Computed properties of Al3In3SbAs4P (Cm)

This crystal was derived from InP (P63mc) by replacing 66.7% of the P by As in an ordered pattern, then replacing 50% of the P by Sb in an ordered pattern, then replacing 50% of the In by Al in an ordered pattern.

How was it computed?
The DFT code relaxed the cell in PBEsol, with the DFT code's soft PAW datasets, plane waves to 420 eV, Gaussian smearing of 0.02 eV. That geometry also served for the hybrid HSE06. A copy was also relaxed with the machine-learned potential SevenNet-0.

Computing times, on virtual CPUs of a shared Intel Xeon (Granite Rapids) server
Method | k-points | One run
PBEsol | 4×4×3 | 3.9 min on 1 CPU
r2SCAN | 4×4×3 | 2.2 min on 1 CPU
HSE06 | 2×2×2 | 6.3 min on 1 CPU
SevenNet-0 | n/a | under 1 s on 1 CPU
One run is the wall time to compute the 12-atom cell from scratch, at fixed geometry with those k-points, plus any analysis of its bands, orbitals and charges, which differs between methods.

The formation energy's elemental references include orthorhombic P.

Where are the atoms?
data_Al3In3SbAs4P
_symmetry_space_group_name_H-M 'Cm'
_symmetry_Int_Tables_number 8
_cell_length_a 7.196
_cell_length_b 12.535
_cell_length_c 6.876
_cell_angle_alpha 90
_cell_angle_beta 90.1
_cell_angle_gamma 90
loop_
_atom_site_label
_atom_site_fract_x
_atom_site_fract_y
_atom_site_fract_z
Sb1 0.6503 0 0.8603
As1 0.1722 0.174 0.8873
P1 0.9904 0 0.3858
As2 0.0072 0.3392 0.3621
Al1 0.6728 0 0.4747
In1 0.1659 0.1654 0.5033
In2 0.0093 0 0.0147
Al2 0.4933 0.1731 0.0045

What is known of its stability?
At 0 K, PBEsol finds no imaginary vibration at the zone centre.

What does the calculation predict?
Property | PBEsol | HSE06 | SevenNet-0
Band gap (eV) | 0.64 | 1.47 | n/a
Formation energy (eV/atom) | −0.269 | n/a | −0.332
Volume per atom (Å³) | 25.84 | n/a | 26.85
Bulk modulus (GPa) | 62 | n/a | 54

In PBEsol the gap is direct in this ordered cell; the valence edge is mainly As p and Sb p. The tight-binding model GFN1-xTB has no result, as it failed a test of convergence.